Crystal record: Nb2WMo (Cmmm)

The starting structure is that of Mo (Im-3m), with 1/2 of the Mo replaced by Nb and 1/4 of the Mo replaced by W in one ordered arrangement.

The geometry is from PBEsol (Quantum ESPRESSO, 80 Ry cutoff) under symmetry constraints. Values from the machine-learned potential PET-MAD-S 1.6 follow a separate relaxation.

Computing times, on virtual CPUs of a shared server
Method | k-points | One run
PBEsol (Quantum ESPRESSO) | 15×15×4 | 85 s on 8 CPUs
r2SCAN (VASP) | 15×15×4 | not given
PET-MAD-S 1.6 | n/a | under 1 s on 1 CPU
One run is the wall time to compute the 4-atom cell from scratch, at fixed geometry with those k-points, plus any analysis of its bands, orbitals and charges, which differs between methods.

The density of states is a broadened average over interpolated bands, and can be 20% or more from the value at the Fermi level itself. The Fermi velocity is from interpolated bands, which at times puts it 10 to 20% too low.

The crystal is orthorhombic (Cmmm). Its primitive cell in fractional coordinates:
a, b, c = 2.777, 2.777, 9.024 Å; α, β, γ = 90°, 90°, 109.77°
Nb 0 0 0.7486
Nb 0 0 0.2514
Mo 0.5 0.5 0.5
W 0.5 0.5 0

At 0 K, PBEsol in the program VASP finds no imaginary vibration at the zone centre.

Property | Method and value
Formation energy (eV/atom) | PBEsol gives −0.072, PET-MAD-S 1.6 gives −0.041
Volume per atom (Å³) | PBEsol gives 16.37, PET-MAD-S 1.6 gives 16.87
Bulk modulus (GPa) | PET-MAD-S 1.6 gives 159
Density of states at E_F (states/eV per atom) | PBEsol gives 0.61
Shear modulus (GPa) | PET-MAD-S 1.6 gives 64
Debye temperature from elasticity (K) | PET-MAD-S 1.6 gives 306
Highest phonon at Γ (cm⁻¹) | PET-MAD-S 1.6 gives 203
Mean Fermi velocity (10⁵ m/s) | PBEsol gives 7.0

It has no band gap in PBEsol, and the states at the Fermi level are mainly Nb d and Mo d.